Ca4Mg3PbGe4 (P-43m)

Ca4Mg3PbGe4 was derived from CaMgGe (F-43m; itself made from Mg2Si by substitution) by replacing 25% of the Mg by Pb in an ordered pattern.

Structure relaxed by PBE in a DFT program. Relaxed separately: the machine-learned potential SevenNet-l3i5 and r2SCAN.

Computing times, on virtual CPUs of a shared Intel Xeon (Granite Rapids) server
Method | k-points | One run
PBE | 5×5×5 | 21 s on 1 CPU
r2SCAN | 5×5×5 | 28 s on 1 CPU
SevenNet-l3i5 | n/a | under 1 s on 1 CPU
One run is the wall time to compute the 12-atom cell from scratch, at fixed geometry with those k-points, plus any analysis of its bands, orbitals and charges, which differs between methods.

The density of states is a broadened average over interpolated bands, and can be 20% or more from the value at the Fermi level itself.

data_Ca4Mg3PbGe4
_symmetry_space_group_name_H-M 'P-43m'
_symmetry_Int_Tables_number 215
_cell_length_a 6.89
_cell_length_b 6.89
_cell_length_c 6.89
_cell_angle_alpha 90
_cell_angle_beta 90
_cell_angle_gamma 90
loop_
_atom_site_label
_atom_site_fract_x
_atom_site_fract_y
_atom_site_fract_z
Pb1 0.5 0.5 0.5
Mg1 0 0 0.5
Ca1 0 0 0
Ca2 0 0.5 0.5
Ge1 0.2427 0.2427 0.2427

Property | PBE | SevenNet-l3i5 | r2SCAN
Formation energy (eV/atom) | −0.417 | −0.462 | −0.489
Volume per atom (Å³) | 27.26 | 26.66 | 26.80
Bulk modulus (GPa) | 36 | 44 | n/a
Density of states within 0.4 eV of E_F (states/eV per atom) | 0.29 | n/a | 0.27
Shear modulus (GPa) | 11 | 19 | n/a

It has no band gap in PBE, and the states at the Fermi level are mainly Ge p and Ca d.

At 0 K, PBE finds no imaginary vibration at the zone centre. Its PBE energy of mixing from CaMgGe and CaPbGe in the F-43m structure is +18 meV/atom.